Computed properties of Mn5Tl2Al (I4/mmm)

Mn5Tl2Al was built from Mn5Ga2Al (I4/mmm) by replacing Ga by Si, then replacing Si by Tl.

Structure relaxed by PBEsol in our DFT code. Also run on that structure: r2SCAN-L (VASP). Relaxed separately: the machine-learned potential MACE-MPA-0.

Computing times, on virtual CPUs of a shared AMD EPYC server
Method | k-points | One run
PBEsol (our DFT code) | 9×9×9 | 80 s on 1 CPU
r2SCAN-L (VASP) | 9×9×9 | not given
MACE-MPA-0 | n/a | under 1 s on 1 CPU
PBEsol+DMFT (w2dynamics) | 10×10×10 | not given
One run is the wall time to compute the 8-atom cell from scratch, at fixed geometry with those k-points, plus any analysis of its bands, orbitals and charges, which differs between methods. DMFT's k-points and times are for primitive cells, which can have fewer atoms, and one run covers its bands and all the iterations of its loop.

The cell's proportions changed by 29% as it relaxed. The formation energy's elemental references include antiferromagnetic fcc Mn. r2SCAN-L is an orbital-free form of r2SCAN, which takes the density's Laplacian in place of the kinetic energy density. Bulk Mn5Tl2Al was computed with parallel spins. At its relaxed geometry under PBEsol, the lower of two antiparallel starts ends about 55 meV per magnetic atom lower, so the moment, gap and stability given are not the ground state's.

The crystal is tetragonal (I4/mmm). Its primitive cell in POSCAR format:
Mn5Tl2Al
1.0
-4.0102 0 0
0 4.0102 0
2.0051 -2.0051 -7.1593
Al Mn Tl
1 5 2
Direct
0.5 0.5 0
0 0 0
0.894 0.394 0.7881
0.106 0.606 0.2119
0.394 0.894 0.7881
0.606 0.106 0.2119
0.7522 0.7522 0.5044
0.2478 0.2478 0.4956

Formation energy (eV/atom): PBEsol gives 0.360, MACE-MPA-0 gives 0.254
Spin moment per atom (μB): PBEsol gives 1.29, r2SCAN-L gives 1.38
Volume per atom (Å³): PBEsol gives 14.39, MACE-MPA-0 gives 15.74
Bulk modulus (GPa): PBEsol gives 117, MACE-MPA-0 gives 82

It has no band gap in PBEsol, and the states at the Fermi level are mainly Mn d. r2SCAN in our DFT code has no result, as it relaxes the crystal to another structure. Dynamical mean-field theory (PBEsol+DMFT in w2dynamics; U = 6 eV and J = 0.76 eV on Mn d) describes the paramagnet at 600 K. Such results depend on U and J. The paramagnet is a bad metal, in which d electrons of Mn scatter too strongly to form quasiparticles, so it has no mass enhancement. It has unscreened d moments of up to 2.8 μB.

At 0 K, PBEsol finds no imaginary vibration at the zone centre. In PBEsol it is unstable against its elements.